Relaxed structures: PbRuO3

Hydrostatic pressure was applied to PbRuO3. The atoms and the lattice relaxed at each pressure.

PbRuO3 (Pm-3m), at 2.5 GPa, spin-polarized, relaxed in PBE (GPAW):
{"group": "Pm-3m", "cell": {"a": 3.964}, "sites": [["O", "3d", 0, 0, 0.5], ["Pb", "1b", 0.5, 0.5, 0.5], ["Ru", "1a", 0, 0, 0]]}

PbRuO3 (Pm-3m), at 5 GPa, spin-polarized, relaxed in PBE (GPAW):
{"group": "Pm-3m", "cell": {"a": 3.946}, "sites": [["O", "3d", 0, 0, 0.5], ["Pb", "1b", 0.5, 0.5, 0.5], ["Ru", "1a", 0, 0, 0]]}

PbRuO3 (Pm-3m), at 7.5 GPa, spin-polarized, relaxed in PBE (GPAW):
{"group": "Pm-3m", "cell": {"a": 3.928}, "sites": [["O", "3d", 0, 0, 0.5], ["Pb", "1b", 0.5, 0.5, 0.5], ["Ru", "1a", 0, 0, 0]]}

PbRuO3 (Pm-3m), at 10 GPa, spin-polarized, relaxed in PBE (GPAW):
{"group": "Pm-3m", "cell": {"a": 3.911}, "sites": [["O", "3d", 0, 0, 0.5], ["Pb", "1b", 0.5, 0.5, 0.5], ["Ru", "1a", 0, 0, 0]]}
